Relaxed structures: In4AlP3As2

Biaxial strain was applied to In4AlP3As2 in the (0001) plane. Positive strain is tensile. Indices refer to the conventional cell of the ordered crystal (R3m). The atoms and the rest of the lattice relaxed, so that the only stress is the imposed one.

In4AlP3As2 (R3m), -0.8% biaxial strain in the (0001) plane, relaxed in PBE (VASP):
{"group": "R3m", "cell": {"a": 4.18, "c": 51.817}, "sites": [["Al", "3a", 0, 0, 0.5984], ["As", "3a", 0, 0, 0.7509], ["As", "3a", 0, 0, 0.9464], ["In", "3a", 0, 0, 0.2022], ["In", "3a", 0, 0, 0.3982], ["In", "3a", 0, 0, 0.8022], ["In", "3a", 0, 0, 0.9982], ["P", "3a", 0, 0, 0.1525], ["P", "3a", 0, 0, 0.3485], ["P", "3a", 0, 0, 0.5525]]}

In4AlP3As2 (R3m), -1.6% biaxial strain in the (0001) plane, relaxed in PBE (VASP):
{"group": "R3m", "cell": {"a": 4.146, "c": 52.048}, "sites": [["Al", "3a", 0, 0, 0.5983], ["As", "3a", 0, 0, 0.751], ["As", "3a", 0, 0, 0.9466], ["In", "3a", 0, 0, 0.2021], ["In", "3a", 0, 0, 0.398], ["In", "3a", 0, 0, 0.8021], ["In", "3a", 0, 0, 0.998], ["P", "3a", 0, 0, 0.1527], ["P", "3a", 0, 0, 0.3486], ["P", "3a", 0, 0, 0.5527]]}

In4AlP3As2 (R3m), -2.4% biaxial strain in the (0001) plane, relaxed in PBE (VASP):
{"group": "R3m", "cell": {"a": 4.112, "c": 52.285}, "sites": [["Al", "3a", 0, 0, 0.4018], ["As", "3a", 0, 0, 0.0533], ["As", "3a", 0, 0, 0.2488], ["In", "3a", 0, 0, 0.0022], ["In", "3a", 0, 0, 0.1981], ["In", "3a", 0, 0, 0.6022], ["In", "3a", 0, 0, 0.798], ["P", "3a", 0, 0, 0.4472], ["P", "3a", 0, 0, 0.6513], ["P", "3a", 0, 0, 0.8472]]}

In4AlP3As2 (R3m), -2.4% biaxial strain in the (0001) plane, other dimensions held, relaxed in PBE (VASP):
{"group": "R3m", "cell": {"a": 4.112, "c": 51.593}, "sites": [["Al", "3a", 0, 0, 0.4016], ["As", "3a", 0, 0, 0.0535], ["As", "3a", 0, 0, 0.2489], ["In", "3a", 0, 0, 0.0021], ["In", "3a", 0, 0, 0.1979], ["In", "3a", 0, 0, 0.6021], ["In", "3a", 0, 0, 0.7979], ["P", "3a", 0, 0, 0.4473], ["P", "3a", 0, 0, 0.6514], ["P", "3a", 0, 0, 0.8473]]}
